Relaxed structures: BeO

In BeO, a fraction x of the Be atoms was replaced by Zn. Every composition used one cell of 12 atoms with 6 of these sites, and the atoms and the lattice relaxed.

BeO (P63mc), relaxed in PBE (VASP):
{"group": "P6_3mc", "cell": {"a": 2.713, "c": 4.407}, "sites": [["Be", "2b", "1/3", "2/3", 0.5001], ["O", "2b", "1/3", "2/3", 0.1224]]}

Be5ZnO6 (P31m), relaxed in PBE (VASP):
{"group": "P31m", "cell": {"a": 4.871, "c": 4.539}, "sites": [["Be", "2b", "1/3", "2/3", 0.004], ["Be", "3c", 0, 0.6526, 0.4966], ["O", "1a", 0, 0, 0.5671], ["O", "2b", "1/3", "2/3", 0.6312], ["O", "3c", 0, 0.6164, 0.1345], ["Zn", "1a", 0, 0, 0.0043]]}

BeZnO2 (Cm), relaxed in PBE (VASP):
{"group": "Cm", "cell": {"a": 5.2, "b": 8.986, "c": 4.811, "beta": 90.02}, "sites": [["Be", "2a", 0.1802, 0.5, 0.0073], ["Be", "4b", 0.3283, 0.3396, 0.4976], ["O", "2a", 0.2167, 0.5, 0.6503], ["O", "2a", 0.3743, 0, 0.0882], ["O", "4b", 0.1417, 0.1903, 0.5869], ["O", "4b", 0.3126, 0.3554, 0.1558], ["Zn", "2a", 0.3475, 0, 0.5081], ["Zn", "4b", 0.158, 0.174, 0.0003]]}
